Relaxed structures: MgMoN2

In MgMoN2, one Mo atom in 8 was replaced by Cd, Sn or Te. All runs used one cell of 32 atoms, in which the atoms and the lattice relaxed.

Sn substituting for Mo in MgMoN2 (P63/mmc), 1 in 8, relaxed in r2SCAN (our DFT code):
{"group": "P-6m2", "cell": {"a": 5.886, "c": 10.519}, "sites": [["Mg", "2h", "1/3", "2/3", 0.2507], ["Mg", "6n", 0.3338, 0.1669, 0.25], ["Mo", "1f", "2/3", "1/3", 0.5], ["Mo", "3j", 0.0006, 0.5003, 0], ["Mo", "3k", 0.1666, 0.3332, 0.5], ["N", "2g", 0, 0, 0.3781], ["N", "2i", "2/3", "1/3", 0.1214], ["N", "6n", 0.1706, 0.3412, 0.1247], ["N", "6n", 0.5003, 0.0006, 0.3783], ["Sn", "1a", 0, 0, 0]]}

Sn substituting for Mo in MgMoN2 (P63/mmc), 1 in 8, relaxed in PBEsol (VASP):
{"group": "P-6m2", "cell": {"a": 5.867, "c": 10.5}, "sites": [["Mg", "2h", "1/3", "2/3", 0.2514], ["Mg", "6n", 0.3339, 0.1669, 0.2498], ["Mo", "1f", "2/3", "1/3", 0.5], ["Mo", "3j", 0.0008, 0.5004, 0], ["Mo", "3k", 0.1665, 0.333, 0.5], ["N", "2g", 0, 0, 0.3788], ["N", "2i", "2/3", "1/3", 0.1209], ["N", "6n", 0.1713, 0.3426, 0.1246], ["N", "6n", 0.5004, 0.0007, 0.3789], ["Sn", "1a", 0, 0, 0]]}

Sn substituting for Mo in MgMoN2 (P63/mmc), 1 in 8, relaxed in LDA (our DFT code):
{"group": "P-6m2", "cell": {"a": 5.822, "c": 10.41}, "sites": [["Mg", "2h", "1/3", "2/3", 0.2513], ["Mg", "6n", 0.3338, 0.1669, 0.2498], ["Mo", "1f", "2/3", "1/3", 0.5], ["Mo", "3j", 0.0007, 0.5004, 0], ["Mo", "3k", 0.1665, 0.3331, 0.5], ["N", "2g", 0, 0, 0.3784], ["N", "2i", "2/3", "1/3", 0.1212], ["N", "6n", 0.1713, 0.3426, 0.1249], ["N", "6n", 0.5003, 0.0007, 0.3786], ["Sn", "1a", 0, 0, 0]]}

Sn substituting for Mo in MgMoN2 (P63/mmc), 1 in 8, relaxed in r2SCAN+rVV10 (our DFT code):
{"group": "P-6m2", "cell": {"a": 5.875, "c": 10.499}, "sites": [["Mg", "2h", "1/3", "2/3", 0.2508], ["Mg", "6n", 0.3338, 0.1669, 0.25], ["Mo", "1f", "2/3", "1/3", 0.5], ["Mo", "3j", 0.0006, 0.5003, 0], ["Mo", "3k", 0.1666, 0.3331, 0.5], ["N", "2g", 0, 0, 0.3779], ["N", "2i", "2/3", "1/3", 0.1216], ["N", "6n", 0.1706, 0.3412, 0.125], ["N", "6n", 0.5003, 0.0006, 0.3781], ["Sn", "1a", 0, 0, 0]]}

Te substituting for Mo in MgMoN2 (P63/mmc), 1 in 8, relaxed in r2SCAN (our DFT code):
{"group": "P-6m2", "cell": {"a": 5.892, "c": 10.542}, "sites": [["Mg", "2h", "1/3", "2/3", 0.2526], ["Mg", "6n", 0.3351, 0.1676, 0.2506], ["Mo", "1f", "2/3", "1/3", 0.5], ["Mo", "3j", 0.0001, 0.5001, 0], ["Mo", "3k", 0.1664, 0.3329, 0.5], ["N", "2g", 0, 0, 0.3783], ["N", "2i", "2/3", "1/3", 0.1212], ["N", "6n", 0.17, 0.3401, 0.1252], ["N", "6n", 0.5003, 0.0006, 0.3783], ["Te", "1a", 0, 0, 0]]}

Te substituting for Mo in MgMoN2 (P63/mmc), 1 in 8, relaxed in PBEsol (VASP):
{"group": "P-6m2", "cell": {"a": 5.875, "c": 10.522}, "sites": [["Mg", "2h", "1/3", "2/3", 0.2535], ["Mg", "6n", 0.3352, 0.1676, 0.2503], ["Mo", "1f", "2/3", "1/3", 0.5], ["Mo", "3j", 0.0012, 0.5006, 0], ["Mo", "3k", 0.1664, 0.3328, 0.5], ["N", "2g", 0, 0, 0.3789], ["N", "2i", "2/3", "1/3", 0.1205], ["N", "6n", 0.1717, 0.3434, 0.1252], ["N", "6n", 0.5004, 0.0008, 0.379], ["Te", "1a", 0, 0, 0]]}

Te substituting for Mo in MgMoN2 (P63/mmc), 1 in 8, relaxed in LDA (our DFT code):
{"group": "P-6m2", "cell": {"a": 5.831, "c": 10.434}, "sites": [["Mg", "2h", "1/3", "2/3", 0.2534], ["Mg", "6n", 0.3352, 0.1676, 0.2504], ["Mo", "1f", "2/3", "1/3", 0.5], ["Mo", "3j", 0.0013, 0.5006, 0], ["Mo", "3k", 0.1664, 0.3328, 0.5], ["N", "2g", 0, 0, 0.3786], ["N", "2i", "2/3", "1/3", 0.1208], ["N", "6n", 0.1717, 0.3434, 0.1256], ["N", "6n", 0.5004, 0.0008, 0.3787], ["Te", "1a", 0, 0, 0]]}

Te substituting for Mo in MgMoN2 (P63/mmc), 1 in 8, relaxed in r2SCAN+rVV10 (our DFT code):
{"group": "P-6m2", "cell": {"a": 5.88, "c": 10.521}, "sites": [["Mg", "2h", "1/3", "2/3", 0.2526], ["Mg", "6n", 0.3351, 0.1675, 0.2506], ["Mo", "1f", "2/3", "1/3", 0.5], ["Mo", "3j", 0.5, 0, 0], ["Mo", "3k", 0.1664, 0.3329, 0.5], ["N", "2g", 0, 0, 0.3781], ["N", "2i", "2/3", "1/3", 0.1214], ["N", "6n", 0.1699, 0.3399, 0.1254], ["N", "6n", 0.5003, 0.0006, 0.3781], ["Te", "1a", 0, 0, 0]]}
